Relaxed structures: CuBS2

In CuBS2, one Cu atom in 10 was replaced by Zn, Ag or Cd. All runs used one cell of 40 atoms, in which the atoms and the lattice relaxed.

CuBS2 (I-42d), relaxed in optPBE-vdW (VASP):
{"group": "I-42d", "cell": {"a": 5.059, "c": 9.08}, "sites": [["B", "4b", 0, 0, 0.5], ["Cu", "4a", 0, 0, 0], ["S", "8d", 0.194, 0.25, 0.625]]}

CuBS2 (I-42d), relaxed in PBEsol+U (VASP):
{"group": "I-42d", "cell": {"a": 4.973, "c": 8.912}, "sites": [["B", "4b", 0, 0, 0.5], ["Cu", "4a", 0, 0, 0], ["S", "8d", 0.1969, 0.25, 0.625]]}

CuBS2 (I-42d), relaxed in r2SCAN+D3(BJ) (our DFT code):
{"group": "I-42d", "cell": {"a": 4.963, "c": 8.997}, "sites": [["B", "4b", 0, 0, 0.5], ["Cu", "4a", 0, 0, 0], ["S", "8d", 0.1974, 0.25, 0.625]]}

CuBS2 (I-42d), relaxed in r2SCANh (our DFT code):
{"group": "I-42d", "cell": {"a": 4.999, "c": 8.999}, "sites": [["B", "4b", 0, 0, 0.5], ["Cu", "4a", 0, 0, 0], ["S", "8d", 0.1953, 0.25, 0.625]]}

Zn substituting for Cu in CuBS2 (I-42d), 1 in 10, relaxed in r2SCAN (our DFT code):
{"group": "I-4", "cell": {"a": 11.185, "c": 9.034}, "sites": [["B", "2a", 0, 0, 0], ["B", "2c", 0, 0.5, 0.25], ["B", "8g", 0.098, 0.2017, 0.7524], ["B", "8g", 0.0996, 0.6973, 0.5029], ["Cu", "2d", 0, 0.5, 0.75], ["Cu", "8g", 0.1008, 0.7001, 0.0005], ["Cu", "8g", 0.1012, 0.2012, 0.249], ["S", "8g", 0.0296, 0.8606, 0.8754], ["S", "8g", 0.0398, 0.3293, 0.6255], ["S", "8g", 0.0599, 0.3715, 0.1244], ["S", "8g", 0.0719, 0.8364, 0.3722], ["S", "8g", 0.228, 0.261, 0.8748], ["Zn", "2b", 0, 0, 0.5]]}

Zn substituting for Cu in CuBS2 (I-42d), 1 in 10, relaxed in PBEsol (our DFT code):
{"group": "I-4", "cell": {"a": 11.079, "c": 9.011}, "sites": [["B", "2a", 0, 0, 0], ["B", "2c", 0, 0.5, 0.25], ["B", "8g", 0.0983, 0.2017, 0.7521], ["B", "8g", 0.0997, 0.6973, 0.5026], ["Cu", "2d", 0, 0.5, 0.75], ["Cu", "8g", 0.1008, 0.7004, 0.0004], ["Cu", "8g", 0.1012, 0.201, 0.2492], ["S", "8g", 0.0302, 0.8603, 0.8753], ["S", "8g", 0.0403, 0.33, 0.6254], ["S", "8g", 0.0594, 0.3707, 0.1245], ["S", "8g", 0.0715, 0.836, 0.3717], ["S", "8g", 0.2288, 0.2607, 0.8749], ["Zn", "2b", 0, 0, 0.5]]}

Zn substituting for Cu in CuBS2 (I-42d), 1 in 10, relaxed in optPBE-vdW (VASP):
{"group": "I-4", "cell": {"a": 11.346, "c": 9.072}, "sites": [["B", "2a", 0, 0, 0], ["B", "2c", 0, 0.5, 0.25], ["B", "8g", 0.0976, 0.2018, 0.7524], ["B", "8g", 0.0997, 0.6969, 0.5032], ["Cu", "2d", 0, 0.5, 0.75], ["Cu", "8g", 0.101, 0.7001, 0.0009], ["Cu", "8g", 0.1015, 0.2012, 0.2491], ["S", "8g", 0.0285, 0.8611, 0.8756], ["S", "8g", 0.0392, 0.3281, 0.6255], ["S", "8g", 0.0605, 0.3727, 0.1245], ["S", "8g", 0.0731, 0.8359, 0.3722], ["S", "8g", 0.2264, 0.2618, 0.8747], ["Zn", "2b", 0, 0, 0.5]]}

Zn substituting for Cu in CuBS2 (I-42d), 1 in 10, relaxed in r2SCAN+D3(BJ) (our DFT code):
{"group": "I-4", "cell": {"a": 11.132, "c": 8.987}, "sites": [["B", "2a", 0, 0, 0], ["B", "2c", 0, 0.5, 0.25], ["B", "8g", 0.0981, 0.2017, 0.7523], ["B", "8g", 0.0996, 0.6973, 0.5028], ["Cu", "2d", 0, 0.5, 0.75], ["Cu", "8g", 0.1008, 0.7002, 0.0005], ["Cu", "8g", 0.1011, 0.2011, 0.2491], ["S", "8g", 0.0297, 0.8606, 0.8753], ["S", "8g", 0.04, 0.3294, 0.6254], ["S", "8g", 0.0598, 0.3713, 0.1244], ["S", "8g", 0.0718, 0.8363, 0.3721], ["S", "8g", 0.2282, 0.2609, 0.8748], ["Zn", "2b", 0, 0, 0.5]]}

Ag substituting for Cu in CuBS2 (I-42d), 1 in 10, relaxed in r2SCAN (our DFT code):
{"group": "I-4", "cell": {"a": 11.25, "c": 9.023}, "sites": [["Ag", "2b", 0, 0, 0.5], ["B", "2a", 0, 0, 0], ["B", "2c", 0, 0.5, 0.25], ["B", "8g", 0.1003, 0.6961, 0.4978], ["B", "8g", 0.1016, 0.2016, 0.7516], ["Cu", "2d", 0, 0.5, 0.75], ["Cu", "8g", 0.1025, 0.7012, 0.9982], ["Cu", "8g", 0.103, 0.2, 0.249], ["S", "8g", 0.0276, 0.8609, 0.8746], ["S", "8g", 0.0398, 0.3287, 0.6247], ["S", "8g", 0.0566, 0.3707, 0.124], ["S", "8g", 0.0744, 0.8287, 0.3653], ["S", "8g", 0.2279, 0.263, 0.8773]]}

Ag substituting for Cu in CuBS2 (I-42d), 1 in 10, relaxed in PBEsol (our DFT code):
{"group": "I-4", "cell": {"a": 11.131, "c": 9.01}, "sites": [["Ag", "2b", 0, 0, 0.5], ["B", "2a", 0, 0, 0], ["B", "2c", 0, 0.5, 0.25], ["B", "8g", 0.1001, 0.6961, 0.4981], ["B", "8g", 0.1014, 0.2015, 0.7516], ["Cu", "2d", 0, 0.5, 0.75], ["Cu", "8g", 0.1026, 0.7012, 0.9984], ["Cu", "8g", 0.103, 0.2001, 0.2487], ["S", "8g", 0.0284, 0.8605, 0.8748], ["S", "8g", 0.0401, 0.3294, 0.6248], ["S", "8g", 0.0563, 0.3699, 0.124], ["S", "8g", 0.0735, 0.8292, 0.3654], ["S", "8g", 0.2287, 0.2626, 0.8772]]}

Ag substituting for Cu in CuBS2 (I-42d), 1 in 10, relaxed in optPBE-vdW (VASP):
{"group": "I-4", "cell": {"a": 11.408, "c": 9.057}, "sites": [["Ag", "2b", 0, 0, 0.5], ["B", "2a", 0, 0, 0], ["B", "2c", 0, 0.5, 0.25], ["B", "8g", 0.1003, 0.6962, 0.4978], ["B", "8g", 0.1015, 0.2016, 0.7515], ["Cu", "2d", 0, 0.5, 0.75], ["Cu", "8g", 0.1024, 0.7012, 0.9982], ["Cu", "8g", 0.1032, 0.1999, 0.2491], ["S", "8g", 0.0264, 0.8615, 0.8746], ["S", "8g", 0.0392, 0.3275, 0.6246], ["S", "8g", 0.0574, 0.3719, 0.1241], ["S", "8g", 0.0754, 0.8286, 0.3655], ["S", "8g", 0.2266, 0.2635, 0.8774]]}

Ag substituting for Cu in CuBS2 (I-42d), 1 in 10, relaxed in r2SCAN+D3(BJ) (our DFT code):
{"group": "I-4", "cell": {"a": 11.195, "c": 8.976}, "sites": [["Ag", "2b", 0, 0, 0.5], ["B", "2a", 0, 0, 0], ["B", "2c", 0, 0.5, 0.25], ["B", "8g", 0.1002, 0.696, 0.4979], ["B", "8g", 0.1016, 0.2016, 0.7516], ["Cu", "2d", 0, 0.5, 0.75], ["Cu", "8g", 0.1026, 0.7013, 0.9982], ["Cu", "8g", 0.103, 0.2, 0.249], ["S", "8g", 0.0278, 0.8608, 0.8746], ["S", "8g", 0.0399, 0.3288, 0.6247], ["S", "8g", 0.0564, 0.3705, 0.124], ["S", "8g", 0.0742, 0.8287, 0.3652], ["S", "8g", 0.2281, 0.2629, 0.8773]]}

Ag substituting for Cu in CuBS2 (I-42d), 1 in 10, relaxed in r2SCANh (our DFT code):
{"group": "I-4", "cell": {"a": 11.276, "c": 8.977}, "sites": [["Ag", "2b", 0, 0, 0.5], ["B", "2a", 0, 0, 0], ["B", "2c", 0, 0.5, 0.25], ["B", "8g", 0.1002, 0.6962, 0.4979], ["B", "8g", 0.1015, 0.2016, 0.7516], ["Cu", "2d", 0, 0.5, 0.75], ["Cu", "8g", 0.1024, 0.7012, 0.9983], ["Cu", "8g", 0.103, 0.2, 0.249], ["S", "8g", 0.0269, 0.8613, 0.8746], ["S", "8g", 0.0395, 0.3279, 0.6246], ["S", "8g", 0.0571, 0.3714, 0.124], ["S", "8g", 0.0749, 0.8287, 0.3654], ["S", "8g", 0.2272, 0.2633, 0.8773]]}

Ag substituting for Cu in CuBS2 (I-42d), 1 in 10, relaxed in HSE06 (our DFT code):
{"group": "I-4", "cell": {"a": 11.342, "c": 8.935}, "sites": [["Ag", "2b", 0, 0, 0.5], ["B", "2a", 0, 0, 0], ["B", "2c", 0, 0.5, 0.25], ["B", "8g", 0.1001, 0.6965, 0.498], ["B", "8g", 0.1014, 0.2014, 0.7515], ["Cu", "2d", 0, 0.5, 0.75], ["Cu", "8g", 0.1022, 0.7012, 0.9985], ["Cu", "8g", 0.103, 0.2, 0.2489], ["S", "8g", 0.0255, 0.8619, 0.8748], ["S", "8g", 0.0388, 0.3265, 0.6245], ["S", "8g", 0.058, 0.3729, 0.1241], ["S", "8g", 0.0759, 0.8288, 0.3658], ["S", "8g", 0.2258, 0.2638, 0.8772]]}

Cd substituting for Cu in CuBS2 (I-42d), 1 in 10, relaxed in r2SCAN (our DFT code):
{"group": "I-4", "cell": {"a": 11.273, "c": 9.016}, "sites": [["B", "2a", 0, 0, 0], ["B", "2c", 0, 0.5, 0.25], ["B", "8g", 0.0997, 0.2037, 0.754], ["B", "8g", 0.0999, 0.6941, 0.5004], ["Cd", "2b", 0, 0, 0.5], ["Cu", "2d", 0, 0.5, 0.75], ["Cu", "8g", 0.103, 0.7014, 0.9982], ["Cu", "8g", 0.1042, 0.2017, 0.2479], ["S", "8g", 0.0285, 0.861, 0.8748], ["S", "8g", 0.0403, 0.3292, 0.6255], ["S", "8g", 0.0563, 0.3711, 0.1235], ["S", "8g", 0.0751, 0.8265, 0.3634], ["S", "8g", 0.2272, 0.2631, 0.8774]]}

Cd substituting for Cu in CuBS2 (I-42d), 1 in 10, relaxed in PBEsol (our DFT code):
{"group": "I-4", "cell": {"a": 11.158, "c": 8.998}, "sites": [["B", "2a", 0, 0, 0], ["B", "2c", 0, 0.5, 0.25], ["B", "8g", 0.0998, 0.6941, 0.5005], ["B", "8g", 0.0998, 0.2035, 0.7538], ["Cd", "2b", 0, 0, 0.5], ["Cu", "2d", 0, 0.5, 0.75], ["Cu", "8g", 0.1031, 0.7015, 0.9983], ["Cu", "8g", 0.1041, 0.2014, 0.2478], ["S", "8g", 0.0291, 0.8606, 0.8749], ["S", "8g", 0.0406, 0.3299, 0.6254], ["S", "8g", 0.0559, 0.3702, 0.1235], ["S", "8g", 0.0744, 0.8264, 0.3629], ["S", "8g", 0.2281, 0.2627, 0.8772]]}

Cd substituting for Cu in CuBS2 (I-42d), 1 in 10, relaxed in optPBE-vdW (VASP):
{"group": "I-4", "cell": {"a": 11.436, "c": 9.052}, "sites": [["B", "2a", 0, 0, 0], ["B", "2c", 0, 0.5, 0.25], ["B", "8g", 0.0995, 0.2041, 0.754], ["B", "8g", 0.1001, 0.6939, 0.5002], ["Cd", "2b", 0, 0, 0.5], ["Cu", "2d", 0, 0.5, 0.75], ["Cu", "8g", 0.1032, 0.7014, 0.9982], ["Cu", "8g", 0.1049, 0.2015, 0.2481], ["S", "8g", 0.0273, 0.8615, 0.875], ["S", "8g", 0.0397, 0.3281, 0.6254], ["S", "8g", 0.0569, 0.3721, 0.1237], ["S", "8g", 0.0764, 0.826, 0.3632], ["S", "8g", 0.2256, 0.2638, 0.8776]]}

Cd substituting for Cu in CuBS2 (I-42d), 1 in 10, relaxed in PBEsol+U (VASP):
{"group": "I-4", "cell": {"a": 11.244, "c": 8.876}, "sites": [["B", "2a", 0, 0, 0], ["B", "2c", 0, 0.5, 0.25], ["B", "8g", 0.0996, 0.6944, 0.5006], ["B", "8g", 0.0998, 0.2033, 0.7538], ["Cd", "2b", 0, 0, 0.5], ["Cu", "2d", 0, 0.5, 0.75], ["Cu", "8g", 0.1028, 0.7016, 0.9982], ["Cu", "8g", 0.105, 0.2019, 0.2465], ["S", "8g", 0.0282, 0.8611, 0.8749], ["S", "8g", 0.0404, 0.3288, 0.6253], ["S", "8g", 0.0566, 0.3714, 0.1233], ["S", "8g", 0.0744, 0.8263, 0.3622], ["S", "8g", 0.2273, 0.2631, 0.8775]]}

Cd substituting for Cu in CuBS2 (I-42d), 1 in 10, relaxed in r2SCAN+D3(BJ) (our DFT code):
{"group": "I-4", "cell": {"a": 11.22, "c": 8.967}, "sites": [["B", "2a", 0, 0, 0], ["B", "2c", 0, 0.5, 0.25], ["B", "8g", 0.0997, 0.2036, 0.7539], ["B", "8g", 0.0998, 0.6941, 0.5004], ["Cd", "2b", 0, 0, 0.5], ["Cu", "2d", 0, 0.5, 0.75], ["Cu", "8g", 0.1031, 0.7015, 0.9982], ["Cu", "8g", 0.1041, 0.2016, 0.248], ["S", "8g", 0.0286, 0.861, 0.8748], ["S", "8g", 0.0404, 0.3293, 0.6255], ["S", "8g", 0.0562, 0.3709, 0.1234], ["S", "8g", 0.0749, 0.8265, 0.3632], ["S", "8g", 0.2275, 0.2631, 0.8774]]}
